Relaxed structures: NaEuGa6

In NaEuGa6, every Eu atom was replaced by Sr or Gd. Each began in the structure of NaEuGa6, and the atoms and the lattice relaxed within its symmetry.

NaEuGa6 (P4/mmm), spin-polarized, unstable to distortion according to a learned potential, relaxed in r2SCAN+D3(BJ) (VASP):
{"group": "P4/mmm", "cell": {"a": 4.242, "c": 8.407}, "sites": [["Eu", "1b", 0, 0, 0.5], ["Ga", "1c", 0.5, 0.5, 0], ["Ga", "1d", 0.5, 0.5, 0.5], ["Ga", "4i", 0, 0.5, 0.2387], ["Na", "1a", 0, 0, 0]]}

NaSrGa6 (P4/mmm), unstable to distortion according to a learned potential, relaxed in r2SCAN+D3(BJ) (VASP):
{"group": "P4/mmm", "cell": {"a": 4.348, "c": 8.533}, "sites": [["Ga", "1c", 0.5, 0.5, 0], ["Ga", "1d", 0.5, 0.5, 0.5], ["Ga", "4i", 0, 0.5, 0.2313], ["Na", "1a", 0, 0, 0], ["Sr", "1b", 0, 0, 0.5]]}

NaGdGa6 (P4/mmm), spin-polarized, relaxed in r2SCAN+D3(BJ) (VASP):
{"group": "P4/mmm", "cell": {"a": 4.191, "c": 8.429}, "sites": [["Ga", "1c", 0.5, 0.5, 0], ["Ga", "1d", 0.5, 0.5, 0.5], ["Ga", "4i", 0, 0.5, 0.2406], ["Gd", "1b", 0, 0, 0.5], ["Na", "1a", 0, 0, 0]]}
